Relaxed structures: Mn3Se4

In Mn3Se4, the spins of the Mn atoms were started parallel, alternating in sign from one plane of Mn to the next, or absent. The atoms, the lattice and the sizes of the moments relaxed in each state.

Mn3Se4 (P63/m), spins ferromagnetic, relaxed in r2SCAN (VASP):
{"group": "P6_3/m", "cell": {"a": 10.035, "c": 3.839}, "sites": [["Mn", "6h", 0.1333, 0.6585, 0.75], ["Se", "2c", "1/3", "2/3", 0.25], ["Se", "6h", 0.0465, 0.3646, 0.75]]}

Mn3Se4 (P63/m), spins ferromagnetic, relaxed in PBEsol (VASP):
{"group": "P6_3/m", "cell": {"a": 9.292, "c": 3.543}, "sites": [["Mn", "6h", 0.1322, 0.6437, 0.75], ["Se", "2c", "1/3", "2/3", 0.25], ["Se", "6h", 0.0443, 0.346, 0.75]]}

Mn3Se4 (P63/m), spins alternating (0001) planes, relaxed in r2SCAN (VASP):
{"group": "P6_3/m", "cell": {"a": 9.789, "c": 3.832}, "sites": [["Mn", "6h", 0.125, 0.4787, 0.75], ["Se", "2c", "1/3", "2/3", 0.25], ["Se", "6h", 0.0509, 0.6945, 0.75]]}

Mn3Se4 (P63/m), spins alternating (0001) planes, relaxed in PBEsol (VASP):
{"group": "P6_3/m", "cell": {"a": 9.245, "c": 3.591}, "sites": [["Mn", "6h", 0.1167, 0.4888, 0.75], ["Se", "2c", "1/3", "2/3", 0.25], ["Se", "6h", 0.0503, 0.7086, 0.75]]}

Mn3Se4 (P63/m), no spin, relaxed in r2SCAN (VASP):
{"group": "P6_3/m", "cell": {"a": 9.178, "c": 3.421}, "sites": [["Mn", "6h", 0.1215, 0.6152, 0.75], ["Se", "2c", "1/3", "2/3", 0.25], ["Se", "6h", 0.0255, 0.3321, 0.75]]}

Mn3Se4 (P63/m), no spin, relaxed in PBEsol (VASP):
{"group": "P6_3/m", "cell": {"a": 8.877, "c": 3.441}, "sites": [["Mn", "6h", 0.1271, 0.6156, 0.75], ["Se", "2c", "1/3", "2/3", 0.25], ["Se", "6h", 0.0199, 0.3221, 0.75]]}
